Relaxed structures: KNbO3

In KNbO3, a fraction x of the Nb atoms was replaced by Ta. Every composition used one cell of 10 atoms with 2 of these sites, and the atoms and the lattice relaxed.

KNbO3 (Amm2), relaxed in WC (GPAW):
{"group": "Amm2", "cell": {"a": 3.949, "b": 5.685, "c": 5.711}, "sites": [["K", "2a", 0, 0, 0.0058], ["Nb", "2b", 0.5, 0, 0.5196], ["O", "2a", 0, 0, 0.482], ["O", "4e", 0.5, 0.2466, 0.7348]]}

KNbO3 (Amm2), relaxed in OFR2 (VASP):
{"group": "Amm2", "cell": {"a": 3.961, "b": 5.691, "c": 5.713}, "sites": [["K", "2a", 0, 0, 0.0041], ["Nb", "2b", 0.5, 0, 0.518], ["O", "2a", 0, 0, 0.483], ["O", "4e", 0.5, 0.2478, 0.7359]]}

K2TaNbO6 (Imm2), relaxed in WC (GPAW):
{"group": "Imm2", "cell": {"a": 5.656, "b": 7.95, "c": 5.664}, "sites": [["K", "4d", 0, 0.25, 0.9986], ["Nb", "2b", 0, 0.5, 0.4896], ["O", "4c", 0.2487, 0.5, 0.2616], ["O", "4c", 0.2497, 0, 0.2607], ["O", "4d", 0, 0.2505, 0.5121], ["Ta", "2a", 0, 0, 0.4907]]}

K2TaNbO6 (Imm2), relaxed in OFR2 (VASP):
{"group": "Imm2", "cell": {"a": 5.661, "b": 7.958, "c": 5.67}, "sites": [["K", "4d", 0, 0.25, 0.9991], ["Nb", "2b", 0, 0.5, 0.4899], ["O", "4c", 0.2494, 0.5, 0.261], ["O", "4c", 0.2496, 0, 0.2607], ["O", "4d", 0, 0.2502, 0.512], ["Ta", "2a", 0, 0, 0.4906]]}

K2TaNbO6 (Imm2), relaxed in r2SCAN+D3(BJ) (our DFT code):
{"group": "Imm2", "cell": {"a": 5.653, "b": 7.947, "c": 5.662}, "sites": [["K", "4d", 0, 0.25, 0.9991], ["Nb", "2b", 0, 0.5, 0.4897], ["O", "4c", 0.2489, 0, 0.2612], ["O", "4c", 0.2493, 0.5, 0.2609], ["O", "4d", 0, 0.2499, 0.5118], ["Ta", "2a", 0, 0, 0.4902]]}

KTaO3 (Amm2), relaxed in r2SCAN (our DFT code):
{"group": "Amm2", "cell": {"a": 3.99, "b": 5.643, "c": 5.643}, "sites": [["K", "2a", 0, 0, 0.0043], ["O", "2a", 0, 0, 0.505], ["O", "4e", 0.5, 0.25, 0.255], ["Ta", "2b", 0.5, 0, 0.5038]]}

KTaO3 (started in Amm2), relaxed in WC (GPAW):
{"group": "Pm-3m", "cell": {"a": 3.991}, "sites": [["K", "1a", 0, 0, 0], ["O", "3c", 0, 0.5, 0.5], ["Ta", "1b", 0.5, 0.5, 0.5]]}
